Tetragonal TaMn2P2 from first principles

This crystal was modelled from ZrMn2P2 (I4/mmm) by replacing Zr by Ta.

Quantum ESPRESSO relaxed the cell in PBEsol, with GBRV 1.5 ultrasoft PBEsol pseudopotentials, cutoffs of 50 Ry for the orbitals and 400 Ry for the density, and Gaussian smearing of 0.1 eV. That geometry also served for the hybrid HSE06 (VASP). A copy was also relaxed with the machine-learned potential SevenNet-l3i5 and r2SCAN (VASP).

Computing times, on virtual CPUs of a shared Intel Xeon server
Method | k-points | One run
PBEsol (Quantum ESPRESSO) | 10×10×10 | 78 s on 4 CPUs
r2SCAN (VASP) | 10×10×10 | not given
HSE06 (VASP) | 8×8×8 | not given
RPA@r2SCAN (VASP) | n/a | not given
SevenNet-l3i5 | n/a | under 1 s on 1 CPU
PBEsol+DMFT (w2dynamics) | 14×14×14 | not given
One run is the wall time to compute the 5-atom cell from scratch, at fixed geometry with those k-points, plus any analysis of its bands, orbitals and charges, which differs between methods. HSE06 (VASP) takes its exact exchange from every second k-point along each axis. The RPA's time for a cell covers about twenty starts of its program, on the primitive cell and several k-meshes, which count as one run. DMFT's k-points and times are for primitive cells, which can have fewer atoms, and one run covers its bands and all the iterations of its loop.

A machine-learned potential finds that this structure, once disturbed, distorts and gains at least 22 meV per atom. The properties listed below are for a state with no moment on Mn. The formation energy's elemental references include antiferromagnetic fcc Mn and orthorhombic P. HSE06 tends to make a metal's bands too wide and its moments too large, so a GGA is often nearer to measurement. The density of states is a broadened average over interpolated bands, and can be 20% or more from the value at the Fermi level itself.

The crystal is tetragonal (I4/mmm). Its primitive cell in POSCAR format:
TaMn2P2
1.0
0 -3.7305 0
-3.7305 0 0
1.8652 -1.8652 -4.3996
P Mn Ta
2 2 1
Direct
0.3749 0.6251 0.2502
0.6251 0.3749 0.7498
0.75 0.75 0.5
0.25 0.25 0.5
0 0 0

Property | Method and value
Formation energy (eV/atom) | PBEsol gives −0.578, SevenNet-l3i5 gives −0.522, r2SCAN gives −0.314
Volume per atom (Å³) | PBEsol gives 12.25, SevenNet-l3i5 gives 13.10, r2SCAN gives 12.40
Density of states at E_F (states/eV per atom) | PBEsol gives 0.93, HSE06 gives 0.48, r2SCAN gives 0.80

It has no band gap in PBEsol, and the states at the Fermi level are mainly Mn d and Ta d. It has none in HSE06 either. Dynamical mean-field theory (PBEsol+DMFT in w2dynamics; U = 6 eV and J = 0.76 eV on Mn d; a static U of 2 eV on P p) describes the paramagnet at 600 K. Such results depend on U and J, and some true Mott insulators stay metals. The paramagnet is a Fermi liquid. It has a mass enhancement of 1.3 and no large unscreened d moment.

At 0 K, SevenNet-l3i5 finds almost no stiffness against one strain. The RPA's numerical error is about 5 meV per atom in a crystal with a clear gap and 15 in one without, or at times three times that, so it doesn't resolve smaller differences. Its formation energies count from magnetic elements whose own energies can be 0.1 to 0.2 eV per atom off. In RPA@r2SCAN (VASP), at the PBEsol geometry and so with some strain energy, this crystal's formation energy from the elements is −0.386 eV/atom.